Relaxed structures: Li7TaO6

In Li7TaO6, every Ta atom was replaced by Nb, Sb or Bi. Each began in the structure of Li7TaO6, and the atoms and the lattice relaxed within its symmetry.

Li7NbO6 (R3), relaxed in PBE:
{"group": "R3", "cell": {"a": 5.57, "c": 14.703}, "sites": [["Li", "3a", 0, 0, 0.3474], ["Li", "9b", 0.0553, 0.3392, 0.2181], ["Li", "9b", 0.0606, 0.6809, 0.4479], ["Nb", "3a", 0, 0, 0.998], ["O", "9b", 0.0096, 0.7157, 0.9179], ["O", "9b", 0.0204, 0.3887, 0.7471]]}

Li7SbO6 (R3), relaxed in PBE:
{"group": "R3", "cell": {"a": 5.603, "c": 14.709}, "sites": [["Li", "3a", 0, 0, 0.6521], ["Li", "9b", 0.0051, 0.3904, 0.1141], ["Li", "9b", 0.0143, 0.7313, 0.2188], ["O", "9b", 0.0482, 0.6736, 0.7503], ["O", "9b", 0.0573, 0.3529, 0.5861], ["Sb", "3a", 0, 0, 0.0015]]}

Li7BiO6 (R3), relaxed in PBE:
{"group": "R3", "cell": {"a": 5.679, "c": 15.264}, "sites": [["Bi", "3a", 0, 0, 0.0018], ["Li", "3a", 0, 0, 0.6489], ["Li", "9b", 0.0047, 0.387, 0.1161], ["Li", "9b", 0.01, 0.7262, 0.2167], ["O", "9b", 0.043, 0.6771, 0.754], ["O", "9b", 0.0493, 0.3421, 0.5833]]}

Li7BiO6 (R3), held on the lattice of Li7TaO6, relaxed in PBE:
{"group": "R3", "cell": {"a": 5.573, "c": 14.714}, "sites": [["Bi", "3a", 0, 0, 0.9995], ["Li", "3a", 0, 0, 0.3461], ["Li", "9b", 0.0546, 0.3428, 0.2172], ["Li", "9b", 0.0618, 0.6786, 0.4495], ["O", "9b", 0.005, 0.3772, 0.7508], ["O", "9b", 0.012, 0.7061, 0.9134]]}
